MgCd3Te2Se2 (Cmm2)

This crystal was built from MgCd3Te4 (P-43m) by replacing 50% of the Te by Se in an ordered pattern.

VASP relaxed the cell in HSE06, with PBE PAW potentials (Mg, Se, Cd, Te_GW), a 450 eV cutoff, Gaussian smearing of 0.02 eV, 25% exact exchange screened at 0.2 1/Å, and energies, forces and stresses corrected to twice the k-points along each axis by r2SCAN's change. A copy was also relaxed with r2SCAN (VASP).

Computing times, on virtual CPUs of a shared AMD EPYC server
Method | k-points | One run
HSE06 (VASP) | 2×2×2 | not given
r2SCAN (VASP) | 4×4×4 | not given
HLE17 (VASP) | 4×4×4 | not given
SCAN (GPAW) | 4×4×4 | 9.2 min on 6 CPUs
DSH (VASP) | 2×2×2 | not given
One run is the wall time to compute the 8-atom cell from scratch, at fixed geometry with those k-points, plus any analysis of its bands, orbitals and charges, which differs between methods. One run of DSH (VASP) leaves out the run for its permittivity. Semilocal runs correct the energies, forces and stresses of HSE06 (VASP) for a coarse k-mesh, and a single run's time leaves them out.

Spin-orbit coupling is left out of the properties listed below, though the crystal holds Te. The HSE06 k-mesh is coarse, which can put its gap about 0.1 eV off.

Property | HSE06 | r2SCAN
Band gap (eV) | 1.73 | 1.35
Formation energy (eV/atom) | −0.794 | −0.792
Volume per atom (Å³) | 31.46 | 31.40
Bulk modulus (GPa) | 44 | 45

In HSE06 the gap is direct; the valence edge is mainly Te p and Se p; the conduction edge is mainly Cd s, Te s and Se s. All-electron LDA (VWN) in the program FLEUR disagrees on the band gap, giving 0.63 eV. Local-orbital PBEsol+D3(BJ) in the program SIESTA disagrees on the formation energy, giving −0.496 eV/atom.

At 0 K, PBEsol in the program VASP finds no imaginary vibration at the zone centre. Its HSE06 energy of mixing from MgCd3Te4 and MgCd3Se4 in the P-43m structure is +16 meV/atom.

The crystal is orthorhombic (Cmm2). Its primitive cell in JSON:
{"lattice_angstrom": [[6.301, 0.0, 0.0], [0.0, 6.32, -0.0013], [0.0, -0.0013, 6.32]], "species": ["Mg", "Cd", "Cd", "Cd", "Se", "Se", "Te", "Te"], "fractional": [[0.0277, 0.0, 0.0], [0.0107, 0.5, 0.5], [0.4826, 0.0, 0.5], [0.4826, 0.5, 0.0], [0.2448, 0.247, 0.247], [0.2448, 0.753, 0.753], [0.7535, 0.7563, 0.2437], [0.7535, 0.2437, 0.7563]]}